Relaxed structures: FeSi

Hydrostatic pressure was applied to FeSi. The atoms and the lattice relaxed at each pressure.

FeSi (P213), at 4 GPa, relaxed in PBEsol (VASP):
{"group": "P2_13", "cell": {"a": 4.383}, "sites": [["Fe", "4a", 0.1379, 0.1379, 0.1379], ["Si", "4a", 0.1586, 0.3414, 0.6586]]}

FeSi (P213), at 4 GPa, relaxed in LDA (GPAW):
{"group": "P2_13", "cell": {"a": 4.356}, "sites": [["Fe", "4a", 0.1377, 0.1377, 0.1377], ["Si", "4a", 0.1589, 0.3411, 0.6589]]}

FeSi (P213), at 8 GPa, relaxed in PBEsol (VASP):
{"group": "P2_13", "cell": {"a": 4.361}, "sites": [["Fe", "4a", 0.1385, 0.1385, 0.1385], ["Si", "4a", 0.1584, 0.3416, 0.6584]]}

FeSi (P213), at 8 GPa, relaxed in LDA (GPAW):
{"group": "P2_13", "cell": {"a": 4.336}, "sites": [["Fe", "4a", 0.1383, 0.1383, 0.1383], ["Si", "4a", 0.1586, 0.3414, 0.6586]]}

FeSi (P213), at 12 GPa, relaxed in PBEsol (VASP):
{"group": "P2_13", "cell": {"a": 4.341}, "sites": [["Fe", "4a", 0.139, 0.139, 0.139], ["Si", "4a", 0.1582, 0.3418, 0.6582]]}

FeSi (P213), at 12 GPa, relaxed in LDA (GPAW):
{"group": "P2_13", "cell": {"a": 4.316}, "sites": [["Fe", "4a", 0.1388, 0.1388, 0.1388], ["Si", "4a", 0.1584, 0.3416, 0.6584]]}

FeSi (P213), at 16 GPa, relaxed in PBEsol (VASP):
{"group": "P2_13", "cell": {"a": 4.322}, "sites": [["Fe", "4a", 0.1394, 0.1394, 0.1394], ["Si", "4a", 0.158, 0.342, 0.658]]}

FeSi (P213), at 16 GPa, relaxed in LDA (GPAW):
{"group": "P2_13", "cell": {"a": 4.298}, "sites": [["Fe", "4a", 0.1393, 0.1393, 0.1393], ["Si", "4a", 0.1582, 0.3418, 0.6582]]}
